CdGeIn2O5 (P3m1)

This crystal was derived from CdGeGa2O5 (P3m1; itself made from Ge2Sb2Te5 by substitution) by replacing Ga by In.

How was it computed?
r2SCAN+rVV10: meta-GGA DFT (VASP), gave the structure
HSE06: hybrid DFT (VASP), at the r2SCAN+rVV10 geometry
rev-vdW-DF2: plane-wave DFT (VASP), relaxed for itself

Computing times, on virtual CPUs of a shared Intel Xeon server
Method | k-points | One run
r2SCAN+rVV10 (VASP) | 9×9×2 | not given
rev-vdW-DF2 (VASP) | 9×9×2 | not given
MS2 (GPAW) | 9×9×2 | 3 min on 4 CPUs
TASK (VASP) | 9×9×2 | not given
revM11 (VASP) | 5×5×1 | not given
HSE06 (VASP) | 5×5×1 | not given
One run is the wall time to compute the 9-atom cell from scratch, at fixed geometry with those k-points, plus any analysis of its bands, orbitals and charges, which differs between methods.

A machine-learned potential finds that this structure, once disturbed, distorts and gains at least 110 meV per atom.

Where are the atoms?
data_CdGeIn2O5
_symmetry_space_group_name_H-M 'P3m1'
_symmetry_Int_Tables_number 156
_cell_length_a 3.336
_cell_length_b 3.336
_cell_length_c 12.354
_cell_angle_alpha 90
_cell_angle_beta 90
_cell_angle_gamma 120
loop_
_atom_site_label
_atom_site_fract_x
_atom_site_fract_y
_atom_site_fract_z
O1 0 0 0.9992
O2 0.6667 0.3333 0.7793
O3 0.3333 0.6667 0.2223
O4 0.3333 0.6667 0.5993
O5 0.6667 0.3333 0.4016
In1 0 0 0.6612
In2 0 0 0.3393
Ge1 0.6667 0.3333 0.1092
Cd1 0.3333 0.6667 0.8887

What does the calculation predict?
Property | r2SCAN+rVV10 | HSE06 | rev-vdW-DF2
Band gap (eV) | 0.35 | 1.00 | 0.10
Formation energy (eV/atom) | −1.370 | n/a | −1.300
Volume per atom (Å³) | 13.23 | n/a | 13.58
Harmonic-mean electron mass (m_e) | 0.224 | n/a | n/a
Harmonic-mean hole mass (m_e) | 1.68 | n/a | n/a

In r2SCAN+rVV10 the gap is indirect; the valence edge is mainly O p and Ge s. revM11 typically makes a semiconductor's gap 4.3 eV too wide. The hybrid revM11 in the program VASP disagrees on the band gap, giving 6.10 eV.